Relaxed structures: Hf3ZrS8

In Hf3ZrS8, every Zr atom was replaced by Ti, Sn or Pt. Each began in the structure of Hf3ZrS8, and the atoms and the lattice relaxed within its symmetry.

Hf3SnS8 (P2/m), relaxed in PBE+D3(BJ) (VASP):
{"group": "P2/m", "cell": {"a": 8.509, "b": 3.613, "c": 8.588, "beta": 94.76}, "sites": [["Hf", "1e", 0.5, 0.5, 0], ["Hf", "2m", 0.2467, 0, 0.2392], ["S", "2m", 0.2125, 0, 0.5373], ["S", "2m", 0.292, 0, 0.9534], ["S", "2n", 0.0391, 0.5, 0.2008], ["S", "2n", 0.4557, 0.5, 0.2885], ["Sn", "1f", 0, 0.5, 0.5]]}

Hf3TiS8 (P2/m), held on the lattice of Hf3ZrS8, relaxed in PBE+D3(BJ) (VASP):
{"group": "P2/m", "cell": {"a": 8.485, "b": 3.609, "c": 8.489, "beta": 94.78}, "sites": [["Hf", "1e", 0.5, 0.5, 0], ["Hf", "2m", 0.2477, 0, 0.257], ["S", "2m", 0.197, 0, 0.5454], ["S", "2m", 0.2894, 0, 0.9614], ["S", "2n", 0.0379, 0.5, 0.2178], ["S", "2n", 0.4588, 0.5, 0.2945], ["Ti", "1f", 0, 0.5, 0.5]]}
